Relaxed structures: RuGe

The amount of Cl in RuGe was varied, by putting it in place of one Ge atom in cells of 32, 16 and 8 atoms. In each cell the atoms and the lattice relaxed.

RuGe (P213), relaxed in PBE0:
{"group": "P2_13", "cell": {"a": 4.828}, "sites": [["Ge", "4a", 0.0866, 0.0866, 0.0866], ["Ru", "4a", 0.1221, 0.6221, 0.8779]]}

Cl substituting for Ge in RuGe (P213), 6.25% Cl, spin-polarized, relaxed in r2SCAN:
{"group": "R3", "cell": {"a": 13.795, "c": 8.435}, "sites": [["Cl", "3a", 0, 0, 0.2989], ["Ge", "9b", 0.0258, 0.1403, 0.8818], ["Ge", "9b", 0.0266, 0.6386, 0.8921], ["Ge", "9b", 0.0339, 0.2303, 0.2178], ["Ge", "9b", 0.1662, 0.8316, 0.6721], ["Ge", "9b", 0.1884, 0.0515, 0.5536], ["Ru", "3a", 0, 0, 0.6525], ["Ru", "9b", 0.0028, 0.8771, 0.1215], ["Ru", "9b", 0.0424, 0.8316, 0.4631], ["Ru", "9b", 0.0453, 0.3343, 0.459], ["Ru", "9b", 0.1625, 0.7064, 0.4621], ["Ru", "9b", 0.1655, 0.3365, 0.9598]]}

Cl substituting for Ge in RuGe (P213), 6.25% Cl, spin-polarized, relaxed in PBEsol (doubtful):
{"group": "R3", "cell": {"a": 13.704, "c": 8.387}, "sites": [["Cl", "3a", 0, 0, 0.3041], ["Ge", "9b", 0.0254, 0.1395, 0.8818], ["Ge", "9b", 0.0258, 0.6375, 0.8908], ["Ge", "9b", 0.0338, 0.2289, 0.2186], ["Ge", "9b", 0.1665, 0.8322, 0.6732], ["Ge", "9b", 0.1893, 0.0514, 0.5526], ["Ru", "3a", 0, 0, 0.6506], ["Ru", "9b", 0.0001, 0.8776, 0.1216], ["Ru", "9b", 0.0441, 0.8341, 0.4615], ["Ru", "9b", 0.0457, 0.3363, 0.4582], ["Ru", "9b", 0.1615, 0.7061, 0.4608], ["Ru", "9b", 0.1665, 0.3362, 0.9627]]}

Cl substituting for Ge in RuGe (P213), 12.5% Cl, spin-polarized, relaxed in r2SCAN:
{"group": "R3", "cell": {"a": 6.917, "c": 16.985}, "sites": [["Cl", "3a", 0, 0, 0.847], ["Ge", "3a", 0, 0, 0.3309], ["Ge", "9b", 0.1024, 0.3772, 0.7251], ["Ge", "9b", 0.1242, 0.3958, 0.2228], ["Ru", "3a", 0, 0, 0.1895], ["Ru", "3a", 0, 0, 0.6726], ["Ru", "9b", 0.0859, 0.6696, 0.1004], ["Ru", "9b", 0.097, 0.6689, 0.6051]]}

Cl substituting for Ge in RuGe (P213), 12.5% Cl, spin-polarized, relaxed in PBEsol:
{"group": "R3", "cell": {"a": 6.873, "c": 16.828}, "sites": [["Cl", "3a", 0, 0, 0.1544], ["Ge", "3a", 0, 0, 0.6697], ["Ge", "9b", 0.0456, 0.4362, 0.6081], ["Ge", "9b", 0.0582, 0.2702, 0.4436], ["Ru", "3a", 0, 0, 0.3269], ["Ru", "3a", 0, 0, 0.8125], ["Ru", "9b", 0.0852, 0.6674, 0.2319], ["Ru", "9b", 0.0974, 0.6706, 0.7286]]}

Cl substituting for Ge in RuGe (P213), 25% Cl, spin-polarized, relaxed in r2SCAN:
{"group": "R3", "cell": {"a": 7.001, "c": 8.523}, "sites": [["Cl", "3a", 0, 0, 0.3066], ["Ge", "9b", 0.1174, 0.7356, 0.5484], ["Ru", "3a", 0, 0, 0.6515], ["Ru", "9b", 0.1007, 0.4221, 0.7989]]}

Cl substituting for Ge in RuGe (P213), 25% Cl, spin-polarized, relaxed in PBEsol:
{"group": "R3", "cell": {"a": 6.928, "c": 8.424}, "sites": [["Cl", "3a", 0, 0, 0.3102], ["Ge", "9b", 0.1152, 0.7316, 0.5484], ["Ru", "3a", 0, 0, 0.6523], ["Ru", "9b", 0.0962, 0.4275, 0.7975]]}
